Trigonal ScTiGeN from first principles

ScTiGeN was derived from ScTiSnN (P-3m1) by replacing Sn by Ge.

The geometry is from r2SCAN (our DFT code, 500 eV cutoff) under symmetry constraints. Single-point runs followed with RPA@r2SCAN (VASP). Values from the hybrid HSE06 (our DFT code) and PBEsol (our DFT code) follow a separate relaxation.

Computing times, on virtual CPUs of a shared AMD EPYC server
Method | k-points | One run
r2SCAN (our DFT code) | 13×13×3 | 41 s on 1 CPU
PBEsol (our DFT code) | 13×13×3 | 30 s on 1 CPU
SCAN+rVV10 (VASP) | 13×13×3 | not given
TPSS (VASP) | 13×13×3 | not given
HSE06 (our DFT code) | 11×11×3 | 41 s on 6 CPUs
RPA@r2SCAN (VASP) | n/a | not given
One run is the wall time to compute the 8-atom cell from scratch, at fixed geometry with those k-points, plus any analysis of its bands, orbitals and charges, which differs between methods. The RPA's time for a cell covers about twenty starts of its program, on the primitive cell and several k-meshes, which count as one run.

The RPA's numerical error is about 5 meV per atom in a crystal with a clear gap and 15 in one without, or at times three times that, so it doesn't resolve smaller differences. HSE06 tends to make a metal's bands too wide and its moments too large, so a GGA is often nearer to measurement. The density of states is a broadened average over interpolated bands, and can be 20% or more from the value at the Fermi level itself.

{"space_group": "P-3m1 (No. 164)", "abc_angstrom": [3.139, 3.139, 13.136], "angles": [90, 90, 120], "sites": [["N", "1a", 0, 0, 0], ["N", "1b", 0, 0, 0.5], ["Sc", "2d", 0.3333, 0.6667, 0.0942], ["Ti", "2d", 0.3333, 0.6667, 0.4168], ["Ge", "2d", 0.6667, 0.3333, 0.261]]}

Property | r2SCAN | HSE06 | PBEsol | RPA@r2SCAN
Formation energy (eV/atom) | −1.352 | −1.304 | −1.374 | −1.249
Volume per atom (Å³) | 14.01 | 13.91 | 13.69 | n/a
Bulk modulus (GPa) | 145 | 149 | 143 | n/a
Density of states at E_F (states/eV per atom) | 0.52 | 0.40 | 0.51 | n/a
Shear modulus (GPa) | 85 | 95 | 85 | n/a
Debye temperature from elasticity (K) | 547 | 578 | 546 | n/a
Highest phonon at Γ (cm⁻¹) | n/a | 567 | 566 | n/a

It has no band gap in r2SCAN, and the states at the Fermi level are mainly Ti d and Sc d. It has none in HSE06 either.

At 0 K, PBEsol finds no imaginary vibration at the zone centre.